Relaxed structures: Ca2BN2Cl

Films of Ca2BN2Cl with (001) faces were cut to different thicknesses. Each has the bulk's composition, and bare surfaces. The in-plane lattice was held at the bulk's, and all atoms relaxed.

Ca2BN2Cl (Pnma), relaxed in r2SCAN (VASP):
{"group": "Pnma", "cell": {"a": 11.654, "b": 3.895, "c": 9.008}, "sites": [["B", "4c", 0.1653, 0.75, 0.8185], ["Ca", "4c", 0.0898, 0.25, 0.1093], ["Ca", "4c", 0.1698, 0.25, 0.5497], ["Cl", "4c", 0.0613, 0.75, 0.3472], ["N", "4c", 0.1225, 0.75, 0.9573], ["N", "4c", 0.2127, 0.75, 0.684]]}

Ca2BN2Cl (Pnma), relaxed in PBEsol (GPAW):
{"group": "Pnma", "cell": {"a": 11.553, "b": 3.863, "c": 8.951}, "sites": [["B", "4c", 0.1652, 0.75, 0.8184], ["Ca", "4c", 0.0891, 0.25, 0.11], ["Ca", "4c", 0.1701, 0.25, 0.5491], ["Cl", "4c", 0.0611, 0.75, 0.3475], ["N", "4c", 0.1221, 0.75, 0.9589], ["N", "4c", 0.2133, 0.75, 0.6824]]}

The (001) surface of Ca2BN2Cl (Pnma), 9.0 Å film, relaxed in r2SCAN (VASP):
24
Lattice="11.6531 0 0 0 3.8956 0 0 0 21.2207" pbc="T T F"
N 4.808 0.974 6.712
Ca 10.083 2.922 6.881
Cl 0.863 2.922 7.484
Ca 6.712 0.974 7.568
N 9.171 0.974 7.608
B 3.939 0.974 7.694
N 3.193 0.974 8.842
B 9.642 0.974 8.893
Cl 6.733 2.922 9.462
Ca 1.065 0.974 9.573
Ca 3.844 2.922 9.783
N 10.15 0.974 10.12
N 1.504 2.922 11.101
Ca 7.81 0.974 11.437
Ca 10.588 2.922 11.648
Cl 4.92 0.974 11.759
B 2.011 2.922 12.327
N 8.46 2.922 12.379
B 7.714 2.922 13.526
N 2.482 2.922 13.613
Cl 10.79 0.974 13.737
Ca 4.941 2.922 13.652
Ca 1.57 0.974 14.34
N 6.845 2.922 14.509

The (001) surface of Ca2BN2Cl (Pnma), 9.0 Å film, relaxed in PBEsol (GPAW):
24
Lattice="11.5527 0 0 0 3.8625 0 0 0 21.2207" pbc="T T F"
N 4.785 0.966 6.707
Ca 9.994 2.897 6.907
Cl 0.859 2.897 7.498
Ca 6.657 0.966 7.613
N 9.085 0.966 7.622
B 3.909 0.966 7.692
N 3.151 0.966 8.839
B 9.555 0.966 8.914
Cl 6.68 2.897 9.491
Ca 1.043 0.966 9.572
Ca 3.805 2.897 9.768
N 10.062 0.966 10.148
N 1.491 2.897 11.073
Ca 7.748 0.966 11.453
Ca 10.509 2.897 11.649
Cl 4.873 0.966 11.73
B 1.998 2.897 12.306
N 8.402 2.897 12.382
B 7.644 2.897 13.529
N 2.467 2.897 13.599
Ca 4.896 2.897 13.608
Cl 10.693 0.966 13.722
Ca 1.559 0.966 14.314
N 6.767 2.897 14.513

The (001) surface of Ca2BN2Cl (Pnma), 13.4 Å film, relaxed in r2SCAN (VASP):
36
Lattice="11.6531 0 0 0 3.8956 0 0 0 25.6991" pbc="T T F"
N 4.701 0.974 6.82
Ca 10.029 2.922 6.787
Cl 0.85 2.922 7.299
N 9.11 0.974 7.513
Ca 6.62 0.974 7.613
B 3.956 0.974 7.899
B 9.513 0.974 8.816
N 3.343 0.974 9.126
Ca 1.101 0.974 9.394
Cl 6.719 2.922 9.544
N 9.936 0.974 10.074
Ca 3.841 2.922 10.217
N 1.216 2.922 10.852
Ca 7.789 0.974 11.409
Ca 10.553 2.922 11.46
B 1.833 2.922 12.039
Cl 5.151 0.974 12.163
N 8.378 2.922 12.534
N 2.552 2.922 13.165
Cl 10.978 0.974 13.536
B 7.659 2.922 13.661
Ca 4.726 2.922 14.239
Ca 1.963 0.974 14.29
N 7.043 2.922 14.847
Ca 9.668 2.922 15.482
N 4.109 0.974 15.625
Cl 0.893 2.922 16.156
Ca 6.928 0.974 16.305
N 9.169 0.974 16.573
B 3.686 0.974 16.883
B 9.783 0.974 17.8
Ca 0.793 0.974 18.086
N 3.284 0.974 18.186
Cl 6.677 2.922 18.4
N 10.528 0.974 18.88
Ca 4.203 2.922 18.912

The (001) surface of Ca2BN2Cl (Pnma), 13.4 Å film, relaxed in PBEsol (GPAW):
36
Lattice="11.5527 0 0 0 3.8625 0 0 0 25.6991" pbc="T T F"
N 4.669 0.966 6.824
Ca 9.937 2.897 6.822
Cl 0.843 2.897 7.317
N 9.019 0.966 7.534
Ca 6.556 0.966 7.663
B 3.921 0.966 7.91
B 9.424 0.966 8.843
N 3.308 0.966 9.145
Ca 1.082 0.966 9.399
Cl 6.665 2.897 9.577
N 9.855 0.966 10.106
Ca 3.805 2.897 10.225
N 1.206 2.897 10.84
Ca 7.728 0.966 11.426
Ca 10.472 2.897 11.47
B 1.818 2.897 12.036
Cl 5.11 0.966 12.165
N 8.321 2.897 12.534
N 2.544 2.897 13.165
Cl 10.886 0.966 13.534
B 7.594 2.897 13.663
Ca 4.696 2.897 14.229
Ca 1.952 0.966 14.273
N 6.982 2.897 14.859
Ca 9.581 2.897 15.474
N 4.078 0.966 15.593
Cl 0.888 2.897 16.122
Ca 6.859 0.966 16.3
N 9.084 0.966 16.554
B 3.648 0.966 16.856
B 9.697 0.966 17.79
Ca 0.78 0.966 18.036
N 3.243 0.966 18.165
Cl 6.62 2.897 18.382
N 10.445 0.966 18.875
Ca 4.161 2.897 18.877
